CuAg3In4Te8 (Cm)

This crystal was built from AgInTe2 (I-42d) by rearranging the Ag and In atoms into a pattern of space group Pmn21, then replacing 25% of the Ag by Cu in an ordered pattern.

Structure relaxed by r2SCAN in the program VASP. Relaxed separately: PBEsol (VASP) and the machine-learned potential SevenNet-0.

Computing times, on virtual CPUs of a shared Intel Xeon server
Method | k-points | One run
r2SCAN (VASP) | 4×4×4 | not given
r2SCAN (GPAW) | 4×4×4 | 11 min on 8 CPUs
PBEsol (VASP) | 4×4×4 | not given
HSE06 (VASP) | 4×4×4 | not given
SevenNet-0 | n/a | under 1 s on 1 CPU
One run is the wall time to compute the 16-atom cell from scratch, at fixed geometry with those k-points, plus any analysis of its bands, orbitals and charges, which differs between methods. HSE06 (VASP) takes its exact exchange from every second k-point along each axis.

The density of states is a broadened average over interpolated bands, and can be 20% or more from the value at the Fermi level itself.

The crystal is monoclinic (Cm). Its primitive cell in POSCAR format:
CuAg3In4Te8
1.0
3.2411 -3.2428 -6.4007
-3.2428 3.2411 -6.4007
6.418 6.418 0.0017
Cu Ag In Te
1 3 4 8
Direct
0.9931 0.4931 0.2487
0.484 0.984 0.2354
0.4869 0.4954 0.0135
0.9954 0.9869 0.0135
0.0096 0.5096 0.7629
0.5104 0.0104 0.7577
0.0096 0.0097 0.4847
0.5097 0.5097 0.4847
0.1205 0.1495 0.2417
0.6495 0.6205 0.2417
0.1235 0.1204 0.7574
0.6204 0.6235 0.7574
0.1189 0.6189 0.4824
0.6225 0.1225 0.4872
0.1184 0.6184 0.0246
0.6275 0.1275 0.0064

Method | Formation energy (eV/atom) | Volume per atom (Å³) | Bulk modulus (GPa) | Density of states within 0.4 eV of E_F (states/eV per atom)
r2SCAN | −0.320 | 33.29 | n/a | 0.08
PBEsol | −0.175 | 32.29 | n/a | 0.13
SevenNet-0 | −0.259 | 34.27 | 34 | n/a

It has no band gap in r2SCAN.

At 0 K, SevenNet-0 finds no imaginary vibration in a supercell of 64 atoms.